Computed properties of BaCd3Te4 (P4/mmm)

BaCd3Te4 was derived from BaCa3S4 (P4/mmm) by replacing S by Te, then replacing Ca by Cd.

r2SCAN: meta-GGA DFT (our DFT code), gave the structure
PBEsol: plane-wave DFT (VASP), relaxed for itself
MACE-MPA-0: machine-learned potential, relaxed for itself
vdW-DF-cx: plane-wave DFT (Quantum ESPRESSO), at the r2SCAN geometry

Computing times, on virtual CPUs of a shared AMD EPYC server
Method | k-points | One run
r2SCAN (our DFT code) | 8×8×3 | 66 s on 1 CPU
r2SCAN (VASP) | 8×8×3 | not given
PBEsol (VASP) | 8×8×3 | not given
vdW-DF-cx (Quantum ESPRESSO) | 8×8×3 | not given
r2SCAN+D4 (VASP) | 8×8×3 | not given
TASK (VASP) | 8×8×3 | not given
HSE06 (our DFT code) | 5×5×2 | 56 s on 2 CPUs
MACE-MPA-0 | n/a | under 1 s on 1 CPU
One run is the wall time to compute the 8-atom cell from scratch, at fixed geometry with those k-points, plus any analysis of its bands, orbitals and charges, which differs between methods.

A machine-learned potential finds that this structure, once disturbed, distorts and gains at least 137 meV per atom. The density of states is a broadened average over interpolated bands, and can be 20% or more from the value at the Fermi level itself.

The crystal is tetragonal (P4/mmm). Its primitive cell in fractional coordinates:
a, b, c = 4.612, 4.612, 12.337 Å; α, β, γ = 90°, 90°, 90°
Te 0.5 0.5 0
Te 0.5 0.5 0.5
Te 0 0 0.272
Te 0 0 0.728
Cd 0 0 0.5
Cd 0.5 0.5 0.2594
Cd 0.5 0.5 0.7406
Ba 0 0 0

Method | Formation energy (eV/atom) | Volume per atom (Å³) | Density of states at E_F (states/eV per atom) | Highest phonon at Γ (cm⁻¹)
r2SCAN | −0.710 | 32.81 | 0.40 | n/a
PBEsol | −0.521 | 31.36 | 0.44 | 177
MACE-MPA-0 | −0.589 | 33.46 | n/a | 159
vdW-DF-cx | n/a | n/a | 0.48 | n/a

It has no band gap in r2SCAN, and the states at the Fermi level are mainly Te p.

At 0 K, PBEsol finds it unstable, with imaginary vibration at the zone centre (down to 54i cm⁻¹).